Relaxed structures: Sr2PdCu4Sb3

One point defect at a time was put into Sr2PdCu4Sb3: Pd-on-Cu antisite (site 2 of 3); Sr interstitial; Ar interstitial. The perfect cell has 30 atoms. Its lattice was held, and the atoms relaxed.

Sr2PdCu4Sb3 (P-4m2), relaxed in r2SCAN:
{"group": "P-4m2", "cell": {"a": 4.435, "c": 10.703}, "sites": [["Cu", "1c", 0.5, 0.5, 0.5], ["Cu", "1d", 0, 0, 0.5], ["Cu", "2g", 0, 0.5, 0.1265], ["Pd", "1a", 0, 0, 0], ["Sb", "1b", 0.5, 0.5, 0], ["Sb", "2g", 0, 0.5, 0.366], ["Sr", "2g", 0, 0.5, 0.7526]]}

Sr2PdCu4Sb3 (P-4m2), relaxed in PBEsol:
{"group": "P-4m2", "cell": {"a": 4.38, "c": 10.636}, "sites": [["Cu", "1c", 0.5, 0.5, 0.5], ["Cu", "1d", 0, 0, 0.5], ["Cu", "2g", 0, 0.5, 0.1281], ["Pd", "1a", 0, 0, 0], ["Sb", "1b", 0.5, 0.5, 0], ["Sb", "2g", 0, 0.5, 0.3663], ["Sr", "2g", 0, 0.5, 0.753]]}

A neutral Pd-on-Cu antisite (site 2 of 3) in Sr2PdCu4Sb3 (P-4m2), 30-atom cell, relaxed in r2SCAN:
{"group": "C222", "cell": {"a": 6.273, "b": 18.818, "c": 10.703}, "sites": [["Cu", "2c", 0, 0.5, 0.5], ["Cu", "4h", 0, 0.1658, 0.5], ["Cu", "4h", 0, 0.3317, 0.5], ["Cu", "4k", 0.25, 0.25, 0.1264], ["Cu", "8l", 0.2487, 0.4165, 0.8736], ["Pd", "2a", 0, 0, 0], ["Pd", "2d", 0, 0, 0.5], ["Pd", "4g", 0, 0.3332, 0], ["Sb", "2b", 0, 0.5, 0], ["Sb", "4g", 0, 0.1664, 0], ["Sb", "4k", 0.25, 0.25, 0.3659], ["Sb", "8l", 0.2439, 0.4154, 0.6346], ["Sr", "4k", 0.25, 0.25, 0.754], ["Sr", "8l", 0.2464, 0.0832, 0.2478]]}

A neutral Pd-on-Cu antisite (site 2 of 3) in Sr2PdCu4Sb3 (P-4m2), 30-atom cell, relaxed in PBEsol:
{"group": "C222", "cell": {"a": 6.195, "b": 18.584, "c": 10.636}, "sites": [["Cu", "2c", 0, 0.5, 0.5], ["Cu", "4h", 0, 0.1657, 0.5], ["Cu", "4h", 0, 0.3318, 0.5], ["Cu", "4k", 0.25, 0.25, 0.1283], ["Cu", "8l", 0.2489, 0.4165, 0.8722], ["Pd", "2a", 0, 0, 0], ["Pd", "2d", 0, 0, 0.5], ["Pd", "4g", 0, 0.333, 0], ["Sb", "2b", 0, 0.5, 0], ["Sb", "4g", 0, 0.1666, 0], ["Sb", "4k", 0.25, 0.25, 0.3664], ["Sb", "8l", 0.2437, 0.4154, 0.6345], ["Sr", "4k", 0.25, 0.25, 0.7542], ["Sr", "8l", 0.2464, 0.0832, 0.2472]]}

A neutral Sr interstitial in Sr2PdCu4Sb3 (P-4m2), 30-atom cell, relaxed in r2SCAN:
31
Lattice="4.4355 4.4355 0 -8.871 4.4355 0 0 0 10.703" pbc="T T T"
Pd -4.117 4.408 0.062
Sb -2.285 6.424 0.072
Cu -6.465 4.359 0.977
Sr -0.131 1.265 1.522
Cu -1.979 4.228 1.587
Cu 1.809 4.154 1.597
Sr -4.396 2.259 2.665
Sr -4.465 6.631 2.663
Sb -6.689 4.511 3.619
Sr 0.033 2.711 3.839
Sb -2.309 4.638 4.098
Sb 2.392 4.615 4.084
Cu -4.67 4.507 5.279
Cu -2.15 6.978 5.314
Cu -8.583 4.488 5.437
Cu -2.43 2.372 5.515
Cu 0.058 4.917 5.514
Cu -6.554 6.387 5.493
Sb -4.367 6.694 6.709
Sb 0.012 2.32 6.867
Sb -4.53 2.495 6.936
Sr 2.215 4.52 7.933
Sr -2.155 4.501 7.966
Sr -6.695 4.494 8.129
Cu -4.404 6.293 9.137
Cu -0.071 2.146 9.394
Cu -0.216 6.735 9.396
Pd -4.333 8.442 10.295
Sb -2.458 2.227 10.596
Sb 2.334 2.339 10.564
Pd -0.021 4.441 10.634

A neutral Sr interstitial in Sr2PdCu4Sb3 (P-4m2), 30-atom cell, relaxed in PBEsol:
31
Lattice="4.3803 4.3803 0 -8.7606 4.3803 0 0 0 10.6363" pbc="T T T"
Pd -4.049 4.336 0.105
Sb -2.251 6.329 0.099
Cu -6.399 4.326 0.959
Sr -0.154 1.261 1.507
Cu -1.894 4.133 1.584
Cu 1.756 4.094 1.655
Sr -4.416 6.569 2.634
Sr -4.335 2.232 2.665
Sb -6.614 4.476 3.571
Sr 0.025 2.665 3.803
Sb 2.365 4.544 4.11
Sb -2.289 4.591 4.07
Cu -4.623 4.449 5.224
Cu -2.114 6.91 5.265
Cu -8.456 4.434 5.41
Cu -6.456 6.368 5.426
Cu -2.381 2.36 5.494
Cu 0.02 4.816 5.509
Sb -4.288 6.592 6.669
Sb 0.017 2.298 6.814
Sb -4.472 2.474 6.883
Sr 2.195 4.464 7.852
Sr -2.112 4.435 7.954
Sr -6.614 4.449 8.075
Cu -4.354 6.177 9.085
Cu -0.094 2.097 9.321
Cu -0.244 6.678 9.314
Pd -4.277 8.335 10.214
Sb -2.454 2.152 10.516
Sb 2.28 2.353 10.49
Pd 0.027 4.392 10.533

A neutral Ar interstitial in Sr2PdCu4Sb3 (P-4m2), 30-atom cell, relaxed in r2SCAN:
31
Lattice="4.4355 4.4355 0 -8.871 4.4355 0 0 0 10.703" pbc="T T T"
Sb -6.525 6.485 0.005
Sb -2.138 6.998 0.125
Ar 0.138 4.416 1.316
Cu 2.765 4.238 1.352
Cu -2.667 3.996 1.67
Cu -6.53 4.535 1.68
Sr -4.313 6.541 2.721
Sr 0.039 2.02 2.862
Sr -0.086 6.65 3.082
Sb 2.329 4.28 3.879
Sb -2.206 4.297 4.1
Sb -6.673 4.419 4.145
Cu 0.193 4.27 5.341
Cu -2.115 1.917 5.411
Cu -4.461 4.479 5.448
Cu -2.295 6.602 5.415
Cu -6.526 6.678 5.467
Cu -4.516 8.752 5.469
Sb 0.102 2.123 6.836
Sb 0.014 6.51 6.752
Sb -4.389 6.626 6.944
Sr -2.23 4.27 7.535
Sr -6.562 4.369 7.962
Sr 2.27 4.359 8.131
Cu 0.022 6.508 9.324
Cu 0.006 2.341 9.374
Cu -4.28 6.626 9.455
Pd -1.763 4.571 10.122
Pd -8.514 4.528 10.626
Sb -2.173 2.026 10.676
Pd -4.538 4.378 10.67

A neutral Ar interstitial in Sr2PdCu4Sb3 (P-4m2), 30-atom cell, relaxed in PBEsol:
31
Lattice="4.3803 4.3803 0 -8.7606 4.3803 0 0 0 10.6363" pbc="T T T"
Sb -2.11 6.89 0.142
Cu 2.737 4.171 1.347
Ar 0.139 4.367 1.328
Cu -2.628 4.003 1.66
Cu -6.448 4.482 1.676
Sr -4.265 6.462 2.715
Sr 0.03 1.994 2.835
Sr -0.082 6.582 3.065
Sb 2.284 4.232 3.842
Sb -2.175 4.248 4.084
Sb -6.607 4.376 4.125
Cu 0.181 4.198 5.304
Cu -2.071 1.9 5.371
Cu -4.414 4.408 5.419
Cu -2.257 6.525 5.381
Cu -6.454 6.612 5.438
Cu -4.48 8.647 5.437
Sb 0.022 6.42 6.703
Sb 0.106 2.089 6.813
Sb -4.335 6.541 6.897
Sr -2.21 4.216 7.478
Sr -6.473 4.301 7.917
Sr 2.245 4.31 8.088
Cu -0.002 2.366 9.327
Cu 0.025 6.395 9.255
Cu -4.216 6.532 9.382
Pd -1.706 4.492 10.035
Pd -8.411 4.475 10.537
Sb -2.159 1.993 10.631
Pd -4.473 4.305 10.59
Sb -6.448 6.4 10.624
